Relaxed structures: ScTe

In strained ScTe, one Sc atom in 18 was replaced by Ti, V or Y. All runs used one cell of 36 atoms, in which the atoms and the lattice normal to the strained plane relaxed.

ScTe (P63/mmc), under +1% of biaxial strain in the (0001) plane, relaxed in PBEsol:
{"group": "P6_3/mmc", "cell": {"a": 4.083, "c": 6.864}, "sites": [["Sc", "2a", 0, 0, 0], ["Te", "2c", "1/3", "2/3", 0.25]]}

Ti substituting for Sc in ScTe (P63/mmc), under +1% of biaxial strain in the (0001) plane, 1 in 18, spin-polarized, relaxed in PBEsol:
{"group": "R-3m", "cell": {"a": 12.248, "c": 20.504}, "sites": [["Sc", "3b", 0, 0, 0.5], ["Sc", "6c", 0, 0, 0.1678], ["Sc", "6c", 0, 0, 0.3342], ["Sc", "18f", 0, 0.3314, 0], ["Sc", "18g", 0, 0.3364, 0.5], ["Te", "18h", 0.1088, 0.2176, 0.9176], ["Te", "18h", 0.1098, 0.5549, 0.2494], ["Te", "18h", 0.1107, 0.5553, 0.9175], ["Ti", "3a", 0, 0, 0]]}

V substituting for Sc in ScTe (P63/mmc), under +1% of biaxial strain in the (0001) plane, 1 in 18, spin-polarized, relaxed in PBEsol:
{"group": "R-3m", "cell": {"a": 12.248, "c": 20.435}, "sites": [["Sc", "3b", 0, 0, 0.5], ["Sc", "6c", 0, 0, 0.1645], ["Sc", "6c", 0, 0, 0.3353], ["Sc", "18f", 0, 0.3377, 0], ["Sc", "18g", 0, 0.3395, 0.5], ["Te", "18h", 0.1092, 0.5546, 0.2487], ["Te", "18h", 0.1092, 0.2185, 0.9206], ["Te", "18h", 0.1099, 0.2198, 0.2493], ["V", "3a", 0, 0, 0]]}

Y substituting for Sc in ScTe (P63/mmc), under +1% of biaxial strain in the (0001) plane, 1 in 18, relaxed in PBEsol:
{"group": "R-3m", "cell": {"a": 12.248, "c": 20.744}, "sites": [["Sc", "3b", 0, 0, 0.5], ["Sc", "6c", 0, 0, 0.1686], ["Sc", "6c", 0, 0, 0.3311], ["Sc", "18f", 0, 0.3302, 0], ["Sc", "18g", 0, 0.327, 0.5], ["Te", "18h", 0.1068, 0.5534, 0.5795], ["Te", "18h", 0.1087, 0.5544, 0.9171], ["Te", "18h", 0.11, 0.2201, 0.585], ["Y", "3a", 0, 0, 0]]}
